Relaxed structures: Pd2CuIn

In Pd2CuIn, every In atom was replaced by Sb or Au. Each began in the structure of Pd2CuIn, and the atoms and the lattice relaxed within its symmetry.

Pd2CuIn (P3m1), relaxed in PBEsol (our DFT code):
{"group": "P3m1", "cell": {"a": 2.902, "c": 8.495}, "sites": [["Cu", "1b", "1/3", "2/3", 0.2577], ["In", "1a", 0, 0, 0.005], ["Pd", "1a", 0, 0, 0.4886], ["Pd", "1c", "2/3", "1/3", 0.7487]]}

Pd2CuIn (P3m1), relaxed in optB88-vdW (VASP):
{"group": "P3m1", "cell": {"a": 2.969, "c": 8.574}, "sites": [["Cu", "1b", "1/3", "2/3", 0.2587], ["In", "1a", 0, 0, 0.0045], ["Pd", "1a", 0, 0, 0.4881], ["Pd", "1c", "2/3", "1/3", 0.7488]]}

Pd2CuIn (P3m1), relaxed in LDA (SIESTA):
{"group": "P3m1", "cell": {"a": 2.862, "c": 8.457}, "sites": [["Cu", "1b", "1/3", "2/3", 0.2604], ["In", "1a", 0, 0, 0.0044], ["Pd", "1a", 0, 0, 0.4889], ["Pd", "1c", "2/3", "1/3", 0.7463]]}

Pd2CuSb (P3m1), unstable to distortion according to a learned potential, relaxed in optB88-vdW (VASP):
{"group": "P3m1", "cell": {"a": 3.189, "c": 7.947}, "sites": [["Cu", "1b", "1/3", "2/3", 0.2597], ["Pd", "1a", 0, 0, 0.486], ["Pd", "1c", "2/3", "1/3", 0.7524], ["Sb", "1a", 0, 0, 0.0019]]}

Pd2CuSb (P3m1), unstable to distortion according to a learned potential, relaxed in r2SCAN (our DFT code):
{"group": "P3m1", "cell": {"a": 3.159, "c": 7.853}, "sites": [["Cu", "1b", "1/3", "2/3", 0.2576], ["Pd", "1a", 0, 0, 0.4844], ["Pd", "1c", "2/3", "1/3", 0.7545], ["Sb", "1a", 0, 0, 0.0034]]}

Pd2CuSb (P3m1), unstable to distortion according to a learned potential, relaxed in LDA (SIESTA):
{"group": "P3m1", "cell": {"a": 3.04, "c": 7.996}, "sites": [["Cu", "1b", "1/3", "2/3", 0.2625], ["Pd", "1a", 0, 0, 0.4871], ["Pd", "1c", "2/3", "1/3", 0.7481], ["Sb", "1a", 0, 0, 0.0023]]}

Pd2CuAu (P3m1), relaxed in optB88-vdW (VASP):
{"group": "P3m1", "cell": {"a": 2.808, "c": 8.94}, "sites": [["Au", "1a", 0, 0, 0.012], ["Cu", "1b", "1/3", "2/3", 0.2561], ["Pd", "1a", 0, 0, 0.4869], ["Pd", "1c", "2/3", "1/3", 0.7449]]}

Pd2CuAu (P3m1), relaxed in r2SCAN (our DFT code):
{"group": "P3m1", "cell": {"a": 2.784, "c": 8.858}, "sites": [["Au", "1a", 0, 0, 0.0128], ["Cu", "1b", "1/3", "2/3", 0.2558], ["Pd", "1a", 0, 0, 0.4861], ["Pd", "1c", "2/3", "1/3", 0.7452]]}

Pd2CuAu (P3m1), relaxed in LDA (SIESTA):
{"group": "P3m1", "cell": {"a": 2.731, "c": 8.709}, "sites": [["Au", "1a", 0, 0, 0.011], ["Cu", "1b", "1/3", "2/3", 0.257], ["Pd", "1a", 0, 0, 0.4877], ["Pd", "1c", "2/3", "1/3", 0.7443]]}

Pd2CuAu (P3m1), held on the lattice of Pd2CuIn, relaxed in PBEsol (our DFT code):
{"group": "P3m1", "cell": {"a": 2.902, "c": 8.495}, "sites": [["Au", "1a", 0, 0, 0.0122], ["Cu", "1b", "1/3", "2/3", 0.2546], ["Pd", "1a", 0, 0, 0.4872], ["Pd", "1c", "2/3", "1/3", 0.746]]}

Pd2CuAu (P3m1), held on the lattice of Pd2CuIn, relaxed in optB88-vdW (VASP):
{"group": "P3m1", "cell": {"a": 2.969, "c": 8.574}, "sites": [["Au", "1a", 0, 0, 0.0125], ["Cu", "1b", "1/3", "2/3", 0.255], ["Pd", "1a", 0, 0, 0.4866], ["Pd", "1c", "2/3", "1/3", 0.746]]}

Pd2CuAu (P3m1), held on the lattice of Pd2CuIn, relaxed in r2SCAN (our DFT code):
{"group": "P3m1", "cell": {"a": 2.938, "c": 8.5}, "sites": [["Au", "1a", 0, 0, 0.0134], ["Cu", "1b", "1/3", "2/3", 0.2545], ["Pd", "1a", 0, 0, 0.4856], ["Pd", "1c", "2/3", "1/3", 0.7465]]}

Pd2CuAu (P3m1), held on the lattice of Pd2CuIn, relaxed in LDA (SIESTA):
{"group": "P3m1", "cell": {"a": 2.862, "c": 8.457}, "sites": [["Au", "1a", 0, 0, 0.0111], ["Cu", "1b", "1/3", "2/3", 0.2568], ["Pd", "1a", 0, 0, 0.4876], ["Pd", "1c", "2/3", "1/3", 0.7445]]}
